Relaxed structures: InGaSe2

In InGaSe2, a fraction x of the Ga atoms was replaced by Al. Every composition used one cell of 8 atoms with 2 of these sites, and the atoms and the lattice relaxed.

InGaSe2 (Pmn21), relaxed in PBEsol (GPAW):
{"group": "Pmn2_1", "cell": {"a": 3.971, "b": 4.489, "c": 10.602}, "sites": [["Ga", "2a", 0, 0.881, 0.1205], ["In", "2a", 0, 0.6535, 0.8899], ["Se", "2a", 0, 0.7382, 0.3452], ["Se", "2a", 0, 0.7775, 0.6444]]}

InGaSe2 (Pmn21), relaxed in AM05 (VASP):
{"group": "Pmn2_1", "cell": {"a": 3.965, "b": 4.705, "c": 10.551}, "sites": [["Ga", "2a", 0, 0.8759, 0.1211], ["In", "2a", 0, 0.6503, 0.8899], ["Se", "2a", 0, 0.7184, 0.3422], ["Se", "2a", 0, 0.8035, 0.6468]]}

In2AlGaSe4 (Pm), relaxed in AM05 (VASP):
{"group": "Pm", "cell": {"a": 4.713, "b": 3.956, "c": 10.595, "beta": 90.13}, "sites": [["Al", "1b", 0.1168, 0.5, 0.6244], ["Ga", "1a", 0.8808, 0, 0.1219], ["In", "1a", 0.652, 0, 0.8914], ["In", "1b", 0.3456, 0.5, 0.3899], ["Se", "1a", 0.7161, 0, 0.3396], ["Se", "1a", 0.8048, 0, 0.6464], ["Se", "1b", 0.2, 0.5, 0.146], ["Se", "1b", 0.284, 0.5, 0.8405]]}

InAlSe2 (Pmn21), relaxed in AM05 (VASP):
{"group": "Pmn2_1", "cell": {"a": 3.949, "b": 4.717, "c": 10.645}, "sites": [["Al", "2a", 0, 0.8868, 0.1252], ["In", "2a", 0, 0.6556, 0.891], ["Se", "2a", 0, 0.7144, 0.3382], ["Se", "2a", 0, 0.8016, 0.6456]]}
